Computed properties of NaSbTi2O6 (C2/m)

NaSbTi2O6 was modelled from NaBiTi2O6 (C2/m) by replacing Bi by Sb.

Our DFT code relaxed the cell in HSE06, with our DFT code's soft PAW datasets, plane waves to 420 eV, Gaussian smearing of 0.02 eV. That geometry also served for local-orbital PBEsol+U (SIESTA; U = 3.5 eV on Ti 3d). A copy was also relaxed with r2SCAN (our DFT code).

Computing times, on virtual CPUs of a shared AMD EPYC server
Method | k-points | One run
HSE06 (our DFT code) | 5×5×5 | 83 s on 2 CPUs
HSE06 (VASP) | 3×3×3 | not given
r2SCAN (our DFT code) | 5×5×5 | 26 s on 1 CPU
PBEsol+U (SIESTA) | 5×5×5 | not given
r2SCAN+D3(BJ)-ATM (our DFT code) | 5×5×5 | 22 s on 1 CPU
DD-PBE0 (VASP) | 3×3×3 | not given
HSE06+BSE (VASP) | 7×7×6 | not given
One run is the wall time to compute the 10-atom cell from scratch, at fixed geometry with those k-points, plus any analysis of its bands, orbitals and charges, which differs between methods. One run of DD-PBE0 (VASP) leaves out the run for its permittivity. Semilocal runs correct the energies, forces and stresses of HSE06 (VASP) for a coarse k-mesh, and a single run's time leaves them out. The time of a method with +BSE in its name includes its semilocal bands and screening, but not the run whose gap it borrows.

A machine-learned potential finds that this structure, once disturbed, distorts and gains at least 9 meV per atom. Spin-orbit coupling is left out of the properties listed below, though the crystal holds Sb.

Monoclinic, C2/m (No. 12), with a = 10.744 Å, b = 5.373 Å, c = 5.502 Å, β = 112.0°
O 4i (0.6593, 0, 0.333), 8j (0.3694, 0.248, 0.160)
Na 2a (0, 0, 0)
Ti 4i (0.7274, 0, 0.096)
Sb 2d (0, 1/2, 1/2)

Na has 4 O at 2.35 Å; Ti has 5 O at 1.72 to 1.97 Å; Sb has 6 O at 2.22 to 2.30 Å.

Property | Method and value
Band gap (eV) | HSE06 gives 3.05, r2SCAN gives 2.04, PBEsol+U gives 2.37
Formation energy (eV/atom) | HSE06 gives −2.421, r2SCAN gives −2.529
Volume per atom (Å³) | HSE06 gives 14.72, r2SCAN gives 14.65
Harmonic-mean electron mass (m_e) | r2SCAN gives 1.389
Harmonic-mean hole mass (m_e) | r2SCAN gives 1.21, PBEsol+U gives 1.06

In HSE06 the gap is indirect. TASK in the program GPAW has no result, as it didn't converge within the allowed steps. Excitons were added by the Bethe-Salpeter equation (HSE06+BSE, in VASP), on r2SCAN bands moved rigidly to the gap of HSE06. In tests, such excitons' binding energies lay 10 to 90% above those of published calculations. The ions are held still. In a polar crystal their screening weakens the real binding, at times severalfold if it is well under 1 eV. The equation's k-mesh and limited bands can put its refractive index 5% off, or 10% near the absorption edge. HSE06's gap is often 1 to 3 eV too narrow in a wide-gap crystal, and about 1 eV in a thin film, which puts the excitons too low by as much, and an index up to 15% too high. In HSE06+BSE, the lowest direct exciton's binding energy is 0.47 eV, the lowest bright exciton's energy is 2.67 eV and the mean refractive index at 589 nm is 2.53. The binding energy counts from the smallest direct gap, and that exciton is bright.

At 0 K, PBEsol in our DFT code finds it unstable, with imaginary vibration at the zone centre (down to 94i cm⁻¹).